Computed properties of MnPd2In (I4/mmm)

This crystal was modelled from MnPd2Ga (I4/mmm; itself a constructed crystal) by replacing Ga by In.

VASP relaxed the cell in PBEsol, with PBE PAW potentials (Mn_pv, Pd, In_d), a 500 eV cutoff, Gaussian smearing of 0.1 eV. A copy was also relaxed with the machine-learned potential MACE-MPA-0.

Computing times, on virtual CPUs of a shared AMD EPYC server
Method | k-points | One run
PBEsol (VASP) | 12×12×12 | not given
v2-sregTM (VASP) | 12×12×12 | not given
MACE-MPA-0 | n/a | under 1 s on 1 CPU
PBEsol+DMFT (w2dynamics) | 16×16×16 | 14 min on 8 CPUs
One run is the wall time to compute the 4-atom cell from scratch, at fixed geometry with those k-points, plus any analysis of its bands, orbitals and charges, which differs between methods. DMFT's k-points and times are for primitive cells, which can have fewer atoms, and one run covers its bands and all the iterations of its loop.

The formation energy's elemental references include antiferromagnetic fcc Mn. The anisotropy is the energy with the spins across an axis, as a mean over such directions, less that with them along it. Here that axis is the crystal's main axis of symmetry. It is the spin-orbit part alone, with no dipolar or shape energy, for a perfectly ordered crystal at 0 K, from the magnetic force theorem on a finer k-mesh than the one listed (in the first method, 21×21×21). In tests on 17 metals, PBEsol gave the measured sign for 16, but came within a factor of two for only 10. Bulk MnPd2In was computed with parallel spins. At its relaxed geometry under PBEsol, the lower of two antiparallel starts ends about 90 meV per magnetic atom higher, and no other order was tried.

Property | PBEsol | MACE-MPA-0
Formation energy (eV/atom) | −0.363 | −0.425
Spin moment per atom (μB) | 1.04 | n/a
Volume per atom (Å³) | 15.53 | 16.43
Magnetocrystalline anisotropy (positive for an easy axis), in meV/atom | −0.156 | n/a

It has no band gap in PBEsol, and the states at the Fermi level are mainly Pd d and Mn d. r2SCAN in the program GPAW has no result, as it relaxes the crystal to another structure. Dynamical mean-field theory (PBEsol+DMFT in w2dynamics; U = 6 eV and J = 0.76 eV on Mn d; U = 5.1 eV and J = 0.7 eV on Pd d) describes the paramagnet at 600 K. Such results depend on U and J. The paramagnet is a metal whose carriers scatter strongly off the large moments of Mn, so no mass enhancement is given. It has unscreened d moments of up to 3.9 μB.

A sample of this composition has been made, with a cell that fits Fm-3m (quoted by Schreiner, 1982).

At 0 K, MACE-MPA-0 finds no imaginary vibration in a supercell of 32 atoms.

The crystal is tetragonal, I4/mmm (No. 139), with a = 4.084 Å, c = 7.449 Å. Its sites are Mn 2a (0, 0, 0); In 2b (0, 0, 1/2); Pd 4d (0, 1/2, 1/4).